Crystal record: AgAu3C4N4S4 (P1)

This crystal was derived from AgCNS (C2/c) by replacing 75% of the Ag by Au in an ordered pattern.

How was it computed?
VASP relaxed the cell in r2SCAN, with PBE PAW potentials (C, N, S, Ag, Au), a 520 eV cutoff, Gaussian smearing of 0.02 eV. A copy was also relaxed with the hybrid HSE06 (VASP) and PBEsol (VASP).

Computing times, on virtual CPUs of a shared Intel Xeon server
Method | k-points | One run
r2SCAN (VASP) | 4×4×3 | not given
r2SCAN (GPAW) | 4×4×3 | 46 min on 8 CPUs
PBEsol (VASP) | 4×4×3 | not given
HSE06 (VASP) | 3×3×2 | not given
One run is the wall time to compute the 16-atom cell from scratch, at fixed geometry with those k-points, plus any analysis of its bands, orbitals and charges, which differs between methods. Semilocal runs correct the energies, forces and stresses of HSE06 (VASP) for a coarse k-mesh, and a single run's time leaves them out.

The formation energy's elemental references include diamond-cubic C and the S8 molecule. The HSE06 k-mesh is coarse, which can put its gap about 0.05 eV off.

Where are the atoms?
The crystal is triclinic (P1). Its primitive cell in fractional coordinates:
a, b, c = 6.183, 6.074, 8.319 Å; α, β, γ = 96.62°, 96.24°, 89.35°
C 0.7648 0.5135 0.6338
C 0.2431 0.4894 0.368
C 0.4794 0.2398 0.8681
C 0.5126 0.7614 0.1299
N 0.7734 0.3471 0.5489
N 0.2266 0.659 0.4484
N 0.646 0.2278 0.9477
N 0.3467 0.7709 0.0492
S 0.2439 0.2691 0.7602
S 0.7479 0.7347 0.2385
S 0.7387 0.749 0.7482
S 0.2783 0.2535 0.2601
Ag 0.9377 0.215 0.0975
Au 0.0656 0.7638 0.9053
Au 0.7655 0.0622 0.4023
Au 0.2298 0.9437 0.5939

What is known of its stability?
In r2SCAN it is unstable against its elements.

What does the calculation predict?
Method | Band gap (eV) | Formation energy (eV/atom) | Volume per atom (Å³) | Harmonic-mean electron mass (m_e)
r2SCAN | 2.72 | 0.211 | 19.28 | 0.513
HSE06 | 3.96 | 0.244 | 22.97 | n/a
PBEsol | 2.13 | 0.295 | 18.83 | 0.506

In r2SCAN the gap is indirect. In GPAW, r2SCAN gives a formation energy of 0.251 eV/atom. The machine-learned potential SevenNet-l3i5 has no result, as it relaxes the crystal to another structure.